Tetragonal Y2Bi3SbO8Br2 from first principles

Y2Bi3SbO8Br2 was built from YBi2O4Br (P4/mmm) by replacing 25% of the Bi by Sb in an ordered pattern.

Method
PBEsol: plane-wave DFT, gave the structure
MACE-MPA-0+D3(BJ): machine-learned potential, relaxed for itself
r2SCAN: meta-GGA DFT, relaxed for itself

Computing times, on virtual CPUs of a shared Intel Xeon (Granite Rapids) server
Method | k-points | One run
PBEsol | 5×5×5 | 2.1 min on 1 CPU
r2SCAN | 5×5×5 | 98 s on 1 CPU
MACE-MPA-0+D3(BJ) | n/a | under 1 s on 1 CPU
One run is the wall time to compute the 16-atom cell from scratch, at fixed geometry with those k-points, plus any analysis of its bands, orbitals and charges, which differs between methods.

Spin-orbit coupling is left out of the properties listed below, though the crystal holds Bi. The formation energy's elemental references include the Br2 molecule.

Properties
Property | PBEsol | MACE-MPA-0+D3(BJ) | r2SCAN
Band gap (eV) | 0.96 | n/a | 1.52
Formation energy (eV/atom) | −2.088 | −2.272 | −2.202
Volume per atom (Å³) | 16.69 | 16.91 | 17.14
Bulk modulus (GPa) | n/a | 85 | n/a
Harmonic-mean electron mass (m_e) | 0.238 | n/a | 0.270
Harmonic-mean hole mass (m_e) | 1.00 | n/a | 1.15

In PBEsol the gap is indirect; the valence edge is mainly O p and Br p.

Stability
At 0 K, PBEsol finds no imaginary vibration at the zone centre. Its PBEsol energy of mixing from YBi2O4Br and YSb2O4Br in the P4/mmm structure is −7 meV/atom.

Structure
The crystal is tetragonal, I4mm (No. 107), with a = 5.431 Å, c = 18.112 Å. Its sites are O 8c (0.255, 0.255, 0.0764), 8c (0.250, 0.250, 0.4250); Br 4b (0, 1/2, 0.2518); Y 4b (0, 1/2, 0.4988); Sb 2a (0, 0, 0.6306); Bi 2a (0, 0, 0.1384), 2a (0, 0, 0.8612), 2a (0, 0, 0.3628). Y has 8 O at 2.34 to 2.38 Å; Bi has 4 Br at 3.36 to 3.40 and 4 O at 2.23 to 2.25 Å; Sb has 4 Br at 3.49 and 4 O at 2.13 Å.